Relaxed structures: AgIn8Bi2

Biaxial strain was applied to AgIn8Bi2 in the (100) plane. Positive strain is tensile. Indices refer to the conventional cell of the ordered crystal (C2/m). The atoms and the rest of the lattice relaxed, so that the only stress is the imposed one.

AgIn8Bi2 (C2/m), -1.2% biaxial strain in the (100) plane, relaxed in PBEsol (VASP):
{"group": "C2/m", "cell": {"a": 16.886, "b": 5.019, "c": 6.85, "beta": 102.81}, "sites": [["Ag", "2a", 0, 0, 0], ["Bi", "4i", 0.2179, 0.5, 0.6741], ["In", "4i", 0.0287, 0.5, 0.7453], ["In", "4i", 0.0882, 0, 0.4241], ["In", "4i", 0.1524, 0.5, 0.1812], ["In", "4i", 0.156, 0, 0.8938]]}

AgIn8Bi2 (C2/m), -2.4% biaxial strain in the (100) plane, relaxed in PBEsol (VASP):
{"group": "C2/m", "cell": {"a": 17.185, "b": 4.958, "c": 6.77, "beta": 99.46}, "sites": [["Ag", "2a", 0, 0, 0], ["Bi", "4i", 0.2188, 0.5, 0.6782], ["In", "4i", 0.0284, 0.5, 0.7495], ["In", "4i", 0.0872, 0, 0.4249], ["In", "4i", 0.1548, 0, 0.8985], ["In", "4i", 0.1549, 0.5, 0.1878]]}

AgIn8Bi2 (C2/m), -3.6% biaxial strain in the (100) plane, relaxed in PBEsol (VASP):
{"group": "C2/m", "cell": {"a": 17.482, "b": 4.897, "c": 6.69, "beta": 97.84}, "sites": [["Ag", "2a", 0, 0, 0], ["Bi", "4i", 0.2211, 0.5, 0.6764], ["In", "4i", 0.0292, 0.5, 0.7492], ["In", "4i", 0.086, 0, 0.4255], ["In", "4i", 0.1538, 0.5, 0.1904], ["In", "4i", 0.1543, 0, 0.8986]]}

AgIn8Bi2 (C2/m), -3.6% biaxial strain in the (100) plane, other dimensions held, relaxed in PBEsol (VASP):
{"group": "C2/m", "cell": {"a": 16.625, "b": 4.897, "c": 6.683, "beta": 103.7}, "sites": [["Ag", "2a", 0, 0, 0], ["Bi", "4i", 0.2196, 0.5, 0.6677], ["In", "4i", 0.0293, 0.5, 0.7402], ["In", "4i", 0.0877, 0, 0.4255], ["In", "4i", 0.1484, 0.5, 0.1751], ["In", "4i", 0.1577, 0, 0.8916]]}
